Relaxed structures: Nb3W3Mo

One point defect at a time was put into Nb3W3Mo: Mo-on-Nb antisite (site 2 of 3); W vacancy (site 1 of 3). The perfect cell has 28 atoms. Its lattice was held, and the atoms relaxed.

A neutral Mo-on-Nb antisite (site 2 of 3) in Nb3W3Mo (Cm), 28-atom cell, relaxed in r2SCAN:
28
Lattice="3.2098 4.5443 0 3.2098 -4.5443 0 0 2.2721 -15.9306" pbc="T T T"
Nb 3.21 0 -13.654
Nb 1.605 2.272 -13.652
Nb 4.815 2.272 -13.652
Nb 3.21 4.544 -13.664
Mo 3.21 -2.272 -11.382
Mo 1.613 0 -11.361
Mo 4.806 0 -11.361
Mo 3.21 2.273 -11.382
Mo 3.21 0 -9.108
Nb 1.605 2.272 -9.117
Nb 4.815 2.272 -9.117
Nb 3.21 4.544 -9.122
W 1.613 0 -6.855
W 4.806 0 -6.855
W 3.21 -2.276 -6.832
W 3.21 2.276 -6.833
Nb 3.21 0 -4.542
Nb 1.605 2.272 -4.543
Nb 4.815 2.272 -4.543
Nb 3.21 4.544 -4.533
W 3.21 -2.272 -2.227
W 1.604 0 -2.226
W 4.815 0 -2.226
W 3.21 2.271 -2.227
W 3.21 -0.001 -0.038
W 1.605 2.272 -0.038
W 4.814 2.272 -0.038
W 3.21 4.545 -0.039

A neutral Mo-on-Nb antisite (site 2 of 3) in Nb3W3Mo (Cm), 28-atom cell, relaxed in PBEsol:
28
Lattice="3.1896 4.5137 -0.0001 3.1896 -4.5137 0.0001 0 2.257 -15.8261" pbc="T T T"
Nb 3.19 0.001 -13.561
Nb 1.595 2.258 -13.559
Nb 4.784 2.258 -13.559
Nb 3.19 4.514 -13.569
Mo 3.19 -2.256 -11.306
Mo 1.602 0 -11.287
Mo 4.777 0 -11.287
Mo 3.19 2.257 -11.306
Mo 3.19 0 -9.052
Nb 1.595 2.257 -9.06
Nb 4.784 2.257 -9.06
Nb 3.19 4.514 -9.064
W 3.19 -2.26 -6.79
W 1.602 0 -6.811
W 4.777 0 -6.811
W 3.19 2.26 -6.791
Nb 3.19 0 -4.513
Nb 1.595 2.257 -4.515
Nb 4.785 2.257 -4.515
Nb 3.19 4.513 -4.506
W 3.19 -2.256 -2.217
W 1.594 0 -2.216
W 4.785 0 -2.216
W 3.19 2.256 -2.217
W 3.19 -0.002 -0.031
W 1.595 2.256 -0.031
W 4.784 2.256 -0.031
W 3.19 4.514 -0.032

A neutral W vacancy (site 1 of 3) in Nb3W3Mo (Cm), 28-atom cell, relaxed in r2SCAN:
27
Lattice="3.2098 4.5443 0 3.2098 -4.5443 0 0 2.2721 -15.9306" pbc="T T T"
Nb 3.21 -0.032 -13.695
Nb 1.637 2.272 -13.75
Nb 4.783 2.272 -13.75
Nb 3.21 4.576 -13.694
Mo 3.21 -2.274 -11.41
Mo 1.605 0 -11.428
Mo 4.814 0 -11.428
Mo 3.21 2.273 -11.434
Nb 3.21 0.005 -9.125
Nb 1.603 2.272 -9.129
Nb 4.816 2.272 -9.129
Nb 3.21 4.54 -9.119
W 3.21 -2.271 -6.817
W 1.606 0.001 -6.806
W 4.814 0.001 -6.806
W 3.21 2.27 -6.817
Nb 3.21 0 -4.498
Nb 1.605 2.272 -4.495
Nb 4.815 2.272 -4.495
Nb 3.21 4.544 -4.501
W 3.21 -2.259 -2.18
W 3.21 2.261 -2.18
W 1.628 0.001 -2.149
W 4.792 0.001 -2.149
W 3.21 4.543 -0.05
W 1.605 2.271 -0.05
W 4.815 2.271 -0.05

A neutral W vacancy (site 1 of 3) in Nb3W3Mo (Cm), 28-atom cell, relaxed in PBEsol:
27
Lattice="3.1896 4.5137 -0.0001 3.1896 -4.5137 0.0001 0 2.257 -15.8261" pbc="T T T"
Nb 1.624 2.257 -13.652
Nb 4.755 2.257 -13.652
Nb 3.19 -0.028 -13.601
Nb 3.19 4.541 -13.601
Mo 1.595 0 -11.352
Mo 4.784 0 -11.352
Mo 3.19 2.258 -11.356
Mo 3.19 -2.259 -11.336
Nb 3.19 0.004 -9.067
Nb 1.594 2.257 -9.071
Nb 4.786 2.257 -9.071
Nb 3.19 4.51 -9.062
W 3.19 -2.255 -6.775
W 1.596 0.001 -6.765
W 4.784 0.001 -6.765
W 3.19 2.256 -6.774
Nb 3.19 0 -4.47
Nb 1.595 2.257 -4.468
Nb 4.784 2.257 -4.468
Nb 3.19 4.514 -4.471
W 3.19 -2.247 -2.172
W 3.19 2.25 -2.173
W 1.62 0.001 -2.14
W 4.76 0.001 -2.14
W 1.595 2.256 -0.042
W 4.785 2.256 -0.042
W 3.19 4.513 -0.041
